Relaxed structures: CsPbBr3

Biaxial strain was applied to CsPbBr3 in the (0001) plane. Positive strain is tensile. Indices refer to the conventional cell of the ordered crystal (R-3c). The atoms and the rest of the lattice relaxed, so that the only stress is the imposed one.

CsPbBr3 (R-3c), relaxed in LDA (VASP):
{"group": "R-3c", "cell": {"a": 8.28, "c": 18.854}, "sites": [["Br", "18e", 0, 0.4257, 0.25], ["Cs", "6a", 0, 0, 0.25], ["Pb", "6b", 0, 0, 0]]}

CsPbBr3 (R-3c), relaxed in ωB97X (VASP):
{"group": "R-3c", "cell": {"a": 8.528, "c": 19.826}, "sites": [["Br", "18e", 0, 0.4285, 0.25], ["Cs", "6a", 0, 0, 0.25], ["Pb", "6b", 0, 0, 0]]}

CsPbBr3 (R-3c), -3% biaxial strain in the (0001) plane, relaxed in HSE06 (our DFT code):
{"group": "R-3c", "cell": {"a": 8.202, "c": 21.022}, "sites": [["Br", "18e", 0, 0.4436, 0.75], ["Cs", "6a", 0, 0, 0.25], ["Pb", "6b", 0, 0, 0]]}

CsPbBr3 (R-3c), -3% biaxial strain in the (0001) plane, relaxed in PBEsol (our DFT code):
{"group": "R-3c", "cell": {"a": 8.102, "c": 20.577}, "sites": [["Br", "18e", 0, 0.4403, 0.75], ["Cs", "6a", 0, 0, 0.25], ["Pb", "6b", 0, 0, 0]]}

CsPbBr3 (R-3c), -3% biaxial strain in the (0001) plane, relaxed in r2SCAN (our DFT code):
{"group": "R-3c", "cell": {"a": 8.191, "c": 20.843}, "sites": [["Br", "18e", 0, 0.445, 0.25], ["Cs", "6a", 0, 0, 0.25], ["Pb", "6b", 0, 0, 0]]}

CsPbBr3 (R-3c), -3% biaxial strain in the (0001) plane, relaxed in LDA (VASP):
{"group": "R-3c", "cell": {"a": 8.032, "c": 19.925}, "sites": [["Br", "18e", 0, 0.4345, 0.25], ["Cs", "6a", 0, 0, 0.25], ["Pb", "6b", 0, 0, 0]]}

CsPbBr3 (R-3c), -3% biaxial strain in the (0001) plane, relaxed in ωB97X (VASP):
{"group": "R-3c", "cell": {"a": 8.274, "c": 20.769}, "sites": [["Br", "18e", 0, 0.4365, 0.75], ["Cs", "6a", 0, 0, 0.25], ["Pb", "6b", 0, 0, 0]]}

CsPbBr3 (R-3c), -1.5% biaxial strain in the (0001) plane, relaxed in HSE06 (our DFT code):
{"group": "R-3c", "cell": {"a": 8.329, "c": 20.55}, "sites": [["Br", "18e", 0, 0.4396, 0.25], ["Cs", "6a", 0, 0, 0.25], ["Pb", "6b", 0, 0, 0]]}

CsPbBr3 (R-3c), -1.5% biaxial strain in the (0001) plane, relaxed in PBEsol (our DFT code):
{"group": "R-3c", "cell": {"a": 8.227, "c": 20.065}, "sites": [["Br", "18e", 0, 0.4357, 0.25], ["Cs", "6a", 0, 0, 0.25], ["Pb", "6b", 0, 0, 0]]}

CsPbBr3 (R-3c), -1.5% biaxial strain in the (0001) plane, relaxed in r2SCAN (our DFT code):
{"group": "R-3c", "cell": {"a": 8.318, "c": 20.36}, "sites": [["Br", "18e", 0, 0.4404, 0.25], ["Cs", "6a", 0, 0, 0.25], ["Pb", "6b", 0, 0, 0]]}

CsPbBr3 (R-3c), -1.5% biaxial strain in the (0001) plane, relaxed in LDA (VASP):
{"group": "R-3c", "cell": {"a": 8.156, "c": 19.366}, "sites": [["Br", "18e", 0, 0.4294, 0.25], ["Cs", "6a", 0, 0, 0.25], ["Pb", "6b", 0, 0, 0]]}

CsPbBr3 (R-3c), -1.5% biaxial strain in the (0001) plane, relaxed in ωB97X (VASP):
{"group": "R-3c", "cell": {"a": 8.402, "c": 20.271}, "sites": [["Br", "18e", 0, 0.4314, 0.25], ["Cs", "6a", 0, 0, 0.25], ["Pb", "6b", 0, 0, 0]]}

CsPbBr3 (R-3c), +1.5% biaxial strain in the (0001) plane, relaxed in HSE06 (our DFT code):
{"group": "R-3c", "cell": {"a": 8.583, "c": 19.724}, "sites": [["Br", "18e", 0, 0.4353, 0.25], ["Cs", "6a", 0, 0, 0.25], ["Pb", "6b", 0, 0, 0]]}

CsPbBr3 (R-3c), +1.5% biaxial strain in the (0001) plane, relaxed in PBEsol (our DFT code):
{"group": "R-3c", "cell": {"a": 8.478, "c": 19.157}, "sites": [["Br", "18e", 0, 0.4303, 0.25], ["Cs", "6a", 0, 0, 0.25], ["Pb", "6b", 0, 0, 0]]}

CsPbBr3 (R-3c), +1.5% biaxial strain in the (0001) plane, relaxed in r2SCAN (our DFT code):
{"group": "R-3c", "cell": {"a": 8.571, "c": 19.497}, "sites": [["Br", "18e", 0, 0.4348, 0.25], ["Cs", "6a", 0, 0, 0.25], ["Pb", "6b", 0, 0, 0]]}

CsPbBr3 (R-3c), +1.5% biaxial strain in the (0001) plane, relaxed in LDA (VASP):
{"group": "R-3c", "cell": {"a": 8.404, "c": 18.383}, "sites": [["Br", "18e", 0, 0.423, 0.25], ["Cs", "6a", 0, 0, 0.25], ["Pb", "6b", 0, 0, 0]]}

CsPbBr3 (R-3c), +1.5% biaxial strain in the (0001) plane, relaxed in ωB97X (VASP):
{"group": "R-3c", "cell": {"a": 8.658, "c": 19.389}, "sites": [["Br", "18e", 0, 0.4266, 0.25], ["Cs", "6a", 0, 0, 0.25], ["Pb", "6b", 0, 0, 0]]}

CsPbBr3 (R-3c), +3% biaxial strain in the (0001) plane, relaxed in HSE06 (our DFT code):
{"group": "R-3c", "cell": {"a": 8.71, "c": 19.371}, "sites": [["Br", "18e", 0, 0.4349, 0.25], ["Cs", "6a", 0, 0, 0.25], ["Pb", "6b", 0, 0, 0]]}

CsPbBr3 (R-3c), +3% biaxial strain in the (0001) plane, relaxed in PBEsol (our DFT code):
{"group": "R-3c", "cell": {"a": 8.603, "c": 18.769}, "sites": [["Br", "18e", 0, 0.4295, 0.25], ["Cs", "6a", 0, 0, 0.25], ["Pb", "6b", 0, 0, 0]]}

CsPbBr3 (R-3c), +3% biaxial strain in the (0001) plane, relaxed in r2SCAN (our DFT code):
{"group": "R-3c", "cell": {"a": 8.698, "c": 19.126}, "sites": [["Br", "18e", 0, 0.4336, 0.25], ["Cs", "6a", 0, 0, 0.25], ["Pb", "6b", 0, 0, 0]]}

CsPbBr3 (R-3c), +3% biaxial strain in the (0001) plane, relaxed in LDA (VASP):
{"group": "R-3c", "cell": {"a": 8.528, "c": 17.965}, "sites": [["Br", "18e", 0, 0.4214, 0.25], ["Cs", "6a", 0, 0, 0.25], ["Pb", "6b", 0, 0, 0]]}

CsPbBr3 (R-3c), +3% biaxial strain in the (0001) plane, relaxed in ωB97X (VASP):
{"group": "R-3c", "cell": {"a": 8.785, "c": 19.004}, "sites": [["Br", "18e", 0, 0.4248, 0.25], ["Cs", "6a", 0, 0, 0.25], ["Pb", "6b", 0, 0, 0]]}

CsPbBr3 (R-3c), +3% biaxial strain in the (0001) plane, other dimensions held, relaxed in HSE06 (our DFT code):
{"group": "R-3c", "cell": {"a": 8.71, "c": 20.119}, "sites": [["Br", "18e", 0, 0.4423, 0.25], ["Cs", "6a", 0, 0, 0.25], ["Pb", "6b", 0, 0, 0]]}

CsPbBr3 (R-3c), +3% biaxial strain in the (0001) plane, other dimensions held, relaxed in PBEsol (our DFT code):
{"group": "R-3c", "cell": {"a": 8.603, "c": 19.589}, "sites": [["Br", "18e", 0, 0.4376, 0.25], ["Cs", "6a", 0, 0, 0.25], ["Pb", "6b", 0, 0, 0]]}

CsPbBr3 (R-3c), +3% biaxial strain in the (0001) plane, other dimensions held, relaxed in r2SCAN (our DFT code):
{"group": "R-3c", "cell": {"a": 8.698, "c": 19.909}, "sites": [["Br", "18e", 0, 0.4419, 0.25], ["Cs", "6a", 0, 0, 0.25], ["Pb", "6b", 0, 0, 0]]}

CsPbBr3 (R-3c), +3% biaxial strain in the (0001) plane, other dimensions held, relaxed in LDA (VASP):
{"group": "R-3c", "cell": {"a": 8.528, "c": 18.852}, "sites": [["Br", "18e", 0, 0.4302, 0.25], ["Cs", "6a", 0, 0, 0.25], ["Pb", "6b", 0, 0, 0]]}

CsPbBr3 (R-3c), +3% biaxial strain in the (0001) plane, other dimensions held, relaxed in ωB97X (VASP):
{"group": "R-3c", "cell": {"a": 8.785, "c": 19.791}, "sites": [["Br", "18e", 0, 0.4309, 0.25], ["Cs", "6a", 0, 0, 0.25], ["Pb", "6b", 0, 0, 0]]}
